Co6Cu2FeNi (Amm2)

Co6Cu2FeNi was derived from Co3PdNi (Cmcm; itself made from Co by substitution) by replacing 50% of the Ni by Fe in an ordered pattern, then replacing Pd by Cu.

We optimised the atoms and lattice with plane-wave PBEsol, keeping the symmetry. For comparison we relaxed it with the machine-learned potential PET-OMat-S and r2SCAN.

Computing times, on virtual CPUs of a shared AMD EPYC server
Method | k-points | One run
PBEsol | 12×8×12 | 2.8 min on 6 CPUs
r2SCAN | 12×8×12 | 2.3 min on 6 CPUs
PET-OMat-S | n/a | under 1 s on 1 CPU
One run is the wall time to compute the 10-atom cell from scratch, at fixed geometry with those k-points, plus any analysis of its bands, orbitals and charges, which differs between methods.

Bulk Co6Cu2FeNi was computed with parallel spins. At its relaxed geometry under PBEsol, the lower of two antiparallel starts ends within 15 meV per magnetic atom, so the true order is left open.

The crystal is orthorhombic (Amm2). Its primitive cell in JSON:
{"lattice_angstrom": [[2.4607, 0.0, 0.0], [0.0, 0.0, 4.0106], [1.2303, -10.7816, 0.0]], "species": ["Co", "Co", "Co", "Co", "Co", "Co", "Fe", "Ni", "Cu", "Cu"], "fractional": [[0.1305, 0.75, 0.739], [0.8695, 0.25, 0.2609], [0.9341, 0.75, 0.1317], [0.4671, 0.25, 0.0659], [0.5329, 0.75, 0.9341], [0.0645, 0.25, 0.871], [0.6635, 0.25, 0.6731], [0.3365, 0.75, 0.3271], [0.7331, 0.75, 0.5339], [0.2683, 0.25, 0.4633]]}

At 0 K, PET-OMat-S finds no imaginary vibration in a supercell of 80 atoms. In PBEsol it is unstable against its elements.

Property | Method and value
Formation energy (eV/atom) | PBEsol gives 0.048, PET-OMat-S gives 0.043, r2SCAN gives 0.042
Spin moment per atom (μB) | PBEsol gives 1.25, r2SCAN gives 1.41
Volume per atom (Å³) | PBEsol gives 10.64, PET-OMat-S gives 11.08, r2SCAN gives 10.95
Bulk modulus (GPa) | PET-OMat-S gives 135

It has no band gap in PBEsol, and the states at the Fermi level are mainly Co d.